Crystal record: Mn3CoPtNi5 (Pm)

This crystal was modelled from Fe3Pt2Ni5 (P2/m; itself made from NiFe by substitution) by replacing 50% of the Pt by Co in an ordered pattern, then replacing Fe by Mn.

PBEsol: plane-wave DFT (Quantum ESPRESSO), gave the structure
PET-OMat-S: machine-learned potential, relaxed for itself
BEEF-vdW: plane-wave DFT (VASP), at the PBEsol geometry

Computing times, on virtual CPUs of a shared Intel Xeon server
Method | k-points | One run
PBEsol (Quantum ESPRESSO) | 5×12×4 | 17 min on 16 CPUs
BEEF-vdW (VASP) | 5×12×4 | not given
PET-OMat-S | n/a | under 1 s on 1 CPU
One run is the wall time to compute the 10-atom cell from scratch, at fixed geometry with those k-points, plus any analysis of its bands, orbitals and charges, which differs between methods.

The formation energy's elemental references include antiferromagnetic fcc Mn. BEEF-vdW is a GGA with nonlocal correlation for dispersion forces, fitted with surface chemistry in mind. The density of states is a broadened average over interpolated bands, and can be 20% or more from the value at the Fermi level itself. The spins were started parallel, and another order may lie lower.

Monoclinic, Pm (No. 6), with a = 6.187 Å, b = 2.601 Å, c = 7.414 Å, β = 104.1°
Mn 1a (0.088, 0, 0.797), 1a (0.501, 0, 0.999), 1a (0.906, 0, 0.198)
Ni 1b (0.795, 1/2, 0.897), 1b (0.202, 1/2, 0.090), 1b (0.610, 1/2, 0.300), 1b (0.990, 1/2, 0.505), 1b (0.401, 1/2, 0.707)
Co 1a (0.707, 0, 0.606)
Pt 1a (0.300, 0, 0.400)

Property | Method and value
Formation energy (eV/atom) | PBEsol gives 0.013, PET-OMat-S gives −0.053
Spin moment per atom (μB) | PBEsol gives 1.46, BEEF-vdW gives 1.50
Volume per atom (Å³) | PBEsol gives 11.57, PET-OMat-S gives 12.19
Bulk modulus (GPa) | PET-OMat-S gives 173
Density of states at E_F (states/eV per atom) | PBEsol gives 1.13, BEEF-vdW gives 0.98

It has no band gap in PBEsol, and the states at the Fermi level are mainly Ni d and Mn d.

At 0 K, PET-OMat-S finds no imaginary vibration in a supercell of 80 atoms.